Relaxed structures: Pb3HgMgTe5

Hydrostatic pressure was applied to Pb3HgMgTe5. The atoms and the lattice relaxed at each pressure.

Pb3HgMgTe5 (R3m), unstable to distortion according to a learned potential, relaxed in rSCAN (VASP):
{"group": "R3m", "cell": {"a": 4.485, "c": 55.041}, "sites": [["Hg", "3a", 0, 0, 0.3013], ["Mg", "3a", 0, 0, 0.0992], ["Pb", "3a", 0, 0, 0.4978], ["Pb", "3a", 0, 0, 0.7005], ["Pb", "3a", 0, 0, 0.9018], ["Te", "3a", 0, 0, 0.1993], ["Te", "3a", 0, 0, 0.4035], ["Te", "3a", 0, 0, 0.6035], ["Te", "3a", 0, 0, 0.7944], ["Te", "3a", 0, 0, 0.9986]]}

Pb3HgMgTe5 (R3m), unstable to distortion according to a learned potential, relaxed in revPBE (SIESTA):
{"group": "R3m", "cell": {"a": 4.551, "c": 55.956}, "sites": [["Hg", "3a", 0, 0, 0.6988], ["Mg", "3a", 0, 0, 0.9009], ["Pb", "3a", 0, 0, 0.0982], ["Pb", "3a", 0, 0, 0.2995], ["Pb", "3a", 0, 0, 0.5023], ["Te", "3a", 0, 0, 0.0019], ["Te", "3a", 0, 0, 0.2057], ["Te", "3a", 0, 0, 0.3958], ["Te", "3a", 0, 0, 0.5965], ["Te", "3a", 0, 0, 0.8005]]}

Pb3HgMgTe5 (R3m), at 2 GPa, relaxed in PBE (VASP):
{"group": "R3m", "cell": {"a": 4.442, "c": 54.409}, "sites": [["Hg", "3a", 0, 0, 0.6987], ["Mg", "3a", 0, 0, 0.9009], ["Pb", "3a", 0, 0, 0.0984], ["Pb", "3a", 0, 0, 0.2993], ["Pb", "3a", 0, 0, 0.5024], ["Te", "3a", 0, 0, 0.0012], ["Te", "3a", 0, 0, 0.2058], ["Te", "3a", 0, 0, 0.3964], ["Te", "3a", 0, 0, 0.5961], ["Te", "3a", 0, 0, 0.8007]]}

Pb3HgMgTe5 (R3m), at 2 GPa, relaxed in rSCAN (VASP):
{"group": "R3m", "cell": {"a": 4.424, "c": 54.299}, "sites": [["Hg", "3a", 0, 0, 0.6988], ["Mg", "3a", 0, 0, 0.9009], ["Pb", "3a", 0, 0, 0.0983], ["Pb", "3a", 0, 0, 0.2994], ["Pb", "3a", 0, 0, 0.5023], ["Te", "3a", 0, 0, 0.0014], ["Te", "3a", 0, 0, 0.2056], ["Te", "3a", 0, 0, 0.3964], ["Te", "3a", 0, 0, 0.5963], ["Te", "3a", 0, 0, 0.8006]]}

Pb3HgMgTe5 (R3m), at 2 GPa, relaxed in revPBE (SIESTA):
{"group": "R3m", "cell": {"a": 4.482, "c": 55.077}, "sites": [["Hg", "3a", 0, 0, 0.3012], ["Mg", "3a", 0, 0, 0.0991], ["Pb", "3a", 0, 0, 0.4976], ["Pb", "3a", 0, 0, 0.7005], ["Pb", "3a", 0, 0, 0.9018], ["Te", "3a", 0, 0, 0.1995], ["Te", "3a", 0, 0, 0.4036], ["Te", "3a", 0, 0, 0.6043], ["Te", "3a", 0, 0, 0.7943], ["Te", "3a", 0, 0, 0.9981]]}

Pb3HgMgTe5 (R3m), at 4 GPa, relaxed in PBE (VASP):
{"group": "R3m", "cell": {"a": 4.387, "c": 53.764}, "sites": [["Hg", "3a", 0, 0, 0.6987], ["Mg", "3a", 0, 0, 0.9009], ["Pb", "3a", 0, 0, 0.0984], ["Pb", "3a", 0, 0, 0.2992], ["Pb", "3a", 0, 0, 0.5025], ["Te", "3a", 0, 0, 0.0012], ["Te", "3a", 0, 0, 0.2059], ["Te", "3a", 0, 0, 0.3963], ["Te", "3a", 0, 0, 0.596], ["Te", "3a", 0, 0, 0.8008]]}

Pb3HgMgTe5 (R3m), at 4 GPa, relaxed in rSCAN (VASP):
{"group": "R3m", "cell": {"a": 4.372, "c": 53.706}, "sites": [["Hg", "3a", 0, 0, 0.6988], ["Mg", "3a", 0, 0, 0.9009], ["Pb", "3a", 0, 0, 0.0983], ["Pb", "3a", 0, 0, 0.2994], ["Pb", "3a", 0, 0, 0.5024], ["Te", "3a", 0, 0, 0.0013], ["Te", "3a", 0, 0, 0.2057], ["Te", "3a", 0, 0, 0.3963], ["Te", "3a", 0, 0, 0.5962], ["Te", "3a", 0, 0, 0.8007]]}

Pb3HgMgTe5 (R3m), at 4 GPa, relaxed in revPBE (SIESTA):
{"group": "R3m", "cell": {"a": 4.428, "c": 54.368}, "sites": [["Hg", "3a", 0, 0, 0.6987], ["Mg", "3a", 0, 0, 0.901], ["Pb", "3a", 0, 0, 0.0983], ["Pb", "3a", 0, 0, 0.2994], ["Pb", "3a", 0, 0, 0.5024], ["Te", "3a", 0, 0, 0.0017], ["Te", "3a", 0, 0, 0.2058], ["Te", "3a", 0, 0, 0.3958], ["Te", "3a", 0, 0, 0.5963], ["Te", "3a", 0, 0, 0.8006]]}

Pb3HgMgTe5 (R3m), at 6 GPa, relaxed in PBE (VASP):
{"group": "R3m", "cell": {"a": 4.34, "c": 53.212}, "sites": [["Hg", "3a", 0, 0, 0.6987], ["Mg", "3a", 0, 0, 0.9009], ["Pb", "3a", 0, 0, 0.0984], ["Pb", "3a", 0, 0, 0.2992], ["Pb", "3a", 0, 0, 0.5026], ["Te", "3a", 0, 0, 0.0012], ["Te", "3a", 0, 0, 0.206], ["Te", "3a", 0, 0, 0.3963], ["Te", "3a", 0, 0, 0.596], ["Te", "3a", 0, 0, 0.8008]]}

Pb3HgMgTe5 (R3m), at 6 GPa, relaxed in rSCAN (VASP):
{"group": "R3m", "cell": {"a": 4.326, "c": 53.197}, "sites": [["Hg", "3a", 0, 0, 0.6987], ["Mg", "3a", 0, 0, 0.9009], ["Pb", "3a", 0, 0, 0.0984], ["Pb", "3a", 0, 0, 0.2993], ["Pb", "3a", 0, 0, 0.5025], ["Te", "3a", 0, 0, 0.0012], ["Te", "3a", 0, 0, 0.2058], ["Te", "3a", 0, 0, 0.3963], ["Te", "3a", 0, 0, 0.5961], ["Te", "3a", 0, 0, 0.8007]]}

Pb3HgMgTe5 (R3m), at 6 GPa, relaxed in revPBE (SIESTA):
{"group": "R3m", "cell": {"a": 4.385, "c": 53.664}, "sites": [["Hg", "3a", 0, 0, 0.3013], ["Mg", "3a", 0, 0, 0.099], ["Pb", "3a", 0, 0, 0.4975], ["Pb", "3a", 0, 0, 0.7007], ["Pb", "3a", 0, 0, 0.9017], ["Te", "3a", 0, 0, 0.1994], ["Te", "3a", 0, 0, 0.4038], ["Te", "3a", 0, 0, 0.6042], ["Te", "3a", 0, 0, 0.7942], ["Te", "3a", 0, 0, 0.9984]]}
